Relaxed structures: Ag7Cu3

Films of Ag7Cu3 with (110) faces were cut to different thicknesses. Each has the bulk's composition, and bare surfaces. The in-plane lattice was held at the bulk's, and all atoms relaxed.

Ag7Cu3 (P4/mmm), relaxed in r2SCAN:
{"group": "P4/mmm", "cell": {"a": 2.91, "c": 18.366}, "sites": [["Ag", "1d", 0.5, 0.5, 0.5], ["Ag", "2g", 0, 0, 0.1672], ["Ag", "2g", 0, 0, 0.3892], ["Ag", "2h", 0.5, 0.5, 0.2784], ["Cu", "1a", 0, 0, 0], ["Cu", "2h", 0.5, 0.5, 0.0735]]}

Ag7Cu3 (P4/mmm), relaxed in PBEsol:
{"group": "P4/mmm", "cell": {"a": 2.869, "c": 18.308}, "sites": [["Ag", "1d", 0.5, 0.5, 0.5], ["Ag", "2g", 0, 0, 0.1694], ["Ag", "2g", 0, 0, 0.3899], ["Ag", "2h", 0.5, 0.5, 0.2799], ["Cu", "1a", 0, 0, 0], ["Cu", "2h", 0.5, 0.5, 0.0752]]}

The (110) surface of Ag7Cu3 (P4/mmm), 4.0 Å film, relaxed in r2SCAN:
20
Lattice="18.3688 0 0 0 4.1148 0 0 0 15.0141" pbc="T T F"
Cu 0 2.057 6.275
Ag 3.002 2.057 6.437
Ag 15.367 2.057 6.437
Ag 5.032 0 6.535
Ag 9.184 0 6.536
Ag 13.337 0 6.535
Ag 7.101 2.057 6.531
Ag 11.268 2.057 6.531
Cu 1.264 0 6.669
Cu 17.105 0 6.669
Cu 1.264 2.057 8.345
Cu 17.105 2.057 8.345
Ag 7.101 0 8.483
Ag 11.268 0 8.483
Ag 5.032 2.057 8.479
Ag 9.184 2.057 8.478
Ag 13.337 2.057 8.479
Ag 3.002 0 8.577
Ag 15.367 0 8.577
Cu 0 0 8.739

The (110) surface of Ag7Cu3 (P4/mmm), 4.0 Å film, relaxed in PBEsol:
20
Lattice="18.3078 0 0 0 4.0579 0 0 0 15.0141" pbc="T T F"
Cu 0 2.029 6.298
Ag 5.042 0 6.544
Ag 9.154 0 6.544
Ag 13.266 0 6.544
Ag 3.023 2.029 6.465
Ag 7.093 2.029 6.541
Ag 11.215 2.029 6.541
Ag 15.285 2.029 6.465
Cu 1.28 0 6.667
Cu 17.028 0 6.667
Cu 1.28 2.029 8.347
Cu 17.028 2.029 8.347
Ag 3.023 0 8.549
Ag 7.093 0 8.473
Ag 11.215 0 8.473
Ag 15.285 0 8.549
Ag 5.042 2.029 8.47
Ag 9.154 2.029 8.47
Ag 13.266 2.029 8.47
Cu 0 0 8.716

The (110) surface of Ag7Cu3 (P4/mmm), 6.0 Å film, relaxed in r2SCAN:
30
Lattice="18.3688 0 0 0 4.1148 0 0 0 17.0282" pbc="T T F"
Ag 3.004 2.057 6.426
Ag 15.365 2.057 6.426
Cu 1.317 0 6.522
Ag 5.075 0 6.476
Ag 9.184 0 6.501
Ag 13.294 0 6.476
Cu 17.052 0 6.522
Cu 0 2.057 6.518
Ag 7.126 2.057 6.499
Ag 11.243 2.057 6.499
Cu 0 0 8.514
Ag 3.081 0 8.514
Ag 7.12 0 8.514
Ag 11.249 0 8.514
Ag 15.288 0 8.514
Cu 1.382 2.057 8.514
Ag 5.069 2.057 8.514
Ag 9.184 2.057 8.514
Ag 13.3 2.057 8.514
Cu 16.986 2.057 8.514
Cu 1.317 0 10.507
Ag 9.184 0 10.527
Cu 17.052 0 10.507
Cu 0 2.057 10.51
Ag 7.126 2.057 10.529
Ag 11.243 2.057 10.529
Ag 5.075 0 10.552
Ag 13.294 0 10.552
Ag 3.004 2.057 10.602
Ag 15.365 2.057 10.602

The (110) surface of Ag7Cu3 (P4/mmm), 6.0 Å film, relaxed in PBEsol:
30
Lattice="18.3078 0 0 0 4.0579 0 0 0 17.0282" pbc="T T F"
Cu 1.334 0 6.539
Ag 5.078 0 6.504
Ag 9.154 0 6.525
Ag 13.229 0 6.504
Cu 16.974 0 6.539
Cu 0 2.029 6.534
Ag 3.025 2.029 6.459
Ag 7.114 2.029 6.524
Ag 11.194 2.029 6.524
Ag 15.282 2.029 6.459
Cu 0 0 8.514
Ag 3.092 0 8.514
Ag 7.108 0 8.514
Ag 11.199 0 8.514
Ag 15.216 0 8.514
Cu 1.395 2.029 8.514
Ag 5.071 2.029 8.514
Ag 9.154 2.029 8.514
Ag 13.237 2.029 8.514
Cu 16.913 2.029 8.514
Cu 1.334 0 10.489
Ag 5.078 0 10.524
Ag 9.154 0 10.504
Ag 13.229 0 10.524
Cu 16.974 0 10.489
Cu 0 2.029 10.495
Ag 7.114 2.029 10.504
Ag 11.194 2.029 10.504
Ag 3.025 2.029 10.569
Ag 15.282 2.029 10.569

The (110) surface of Ag7Cu3 (P4/mmm), 8.1 Å film, relaxed in r2SCAN:
40
Lattice="18.3688 0 0 0 4.1148 0 0 0 19.0423" pbc="T T F"
Ag 5.104 0 6.445
Ag 13.264 0 6.445
Ag 3.024 2.057 6.399
Ag 15.345 2.057 6.399
Ag 9.184 0 6.489
Cu 0 2.057 6.483
Ag 7.154 2.057 6.473
Ag 11.215 2.057 6.473
Cu 1.304 0 6.583
Cu 17.064 0 6.583
Ag 3.118 0 8.488
Ag 7.135 0 8.486
Ag 11.233 0 8.486
Ag 15.251 0 8.488
Cu 1.407 2.057 8.463
Ag 5.111 2.057 8.459
Ag 9.184 2.057 8.494
Ag 13.258 2.057 8.459
Cu 16.962 2.057 8.463
Cu 0 0 8.616
Cu 0 2.057 10.426
Ag 9.184 0 10.549
Cu 1.407 0 10.579
Ag 5.111 0 10.584
Ag 13.258 0 10.584
Cu 16.962 0 10.579
Ag 3.118 2.057 10.555
Ag 7.135 2.057 10.556
Ag 11.233 2.057 10.556
Ag 15.251 2.057 10.555
Cu 1.304 2.057 12.459
Cu 17.064 2.057 12.459
Cu 0 0 12.559
Ag 3.024 0 12.644
Ag 7.154 0 12.569
Ag 11.215 0 12.569
Ag 15.345 0 12.644
Ag 5.104 2.057 12.598
Ag 9.184 2.057 12.553
Ag 13.264 2.057 12.598

The (110) surface of Ag7Cu3 (P4/mmm), 8.1 Å film, relaxed in PBEsol:
40
Lattice="18.3078 0 0 0 4.0579 0 0 0 19.0423" pbc="T T F"
Ag 3.057 2.029 6.449
Ag 15.251 2.029 6.449
Ag 5.115 0 6.481
Ag 9.154 0 6.518
Ag 13.192 0 6.481
Cu 0 2.029 6.544
Ag 7.143 2.029 6.504
Ag 11.165 2.029 6.504
Cu 1.332 0 6.616
Cu 16.976 0 6.616
Ag 3.149 0 8.498
Ag 7.128 0 8.497
Ag 11.179 0 8.497
Ag 15.159 0 8.498
Cu 1.437 2.029 8.492
Ag 5.125 2.029 8.475
Ag 9.154 2.029 8.504
Ag 13.183 2.029 8.475
Cu 16.871 2.029 8.492
Cu 0 0 8.617
Cu 0 2.029 10.425
Ag 9.154 0 10.539
Ag 3.149 2.029 10.544
Ag 7.128 2.029 10.545
Ag 11.179 2.029 10.545
Ag 15.159 2.029 10.544
Cu 1.437 0 10.55
Ag 5.125 0 10.568
Ag 13.183 0 10.568
Cu 16.871 0 10.55
Cu 1.332 2.029 12.426
Cu 16.976 2.029 12.426
Cu 0 0 12.499
Ag 7.143 0 12.539
Ag 11.165 0 12.539
Ag 9.154 2.029 12.524
Ag 3.057 0 12.594
Ag 15.251 0 12.594
Ag 5.115 2.029 12.562
Ag 13.192 2.029 12.562
